Relaxed structures: PbZrO3

In PbZrO3, every Zr atom was replaced by Ti or Sn. Each began in the structure of PbZrO3, and the atoms and the lattice relaxed within its symmetry.

PbSnO3 (Pnma), held on the lattice of PbZrO3, relaxed in PBEsol (VASP):
{"group": "Pnma", "cell": {"a": 5.831, "b": 8.224, "c": 5.811}, "sites": [["O", "4c", 0.0158, 0.75, 0.0699], ["O", "8d", 0.2187, 0.5374, 0.7175], ["Pb", "4c", 0.0261, 0.25, 0.4928], ["Sn", "4a", 0, 0, 0]]}
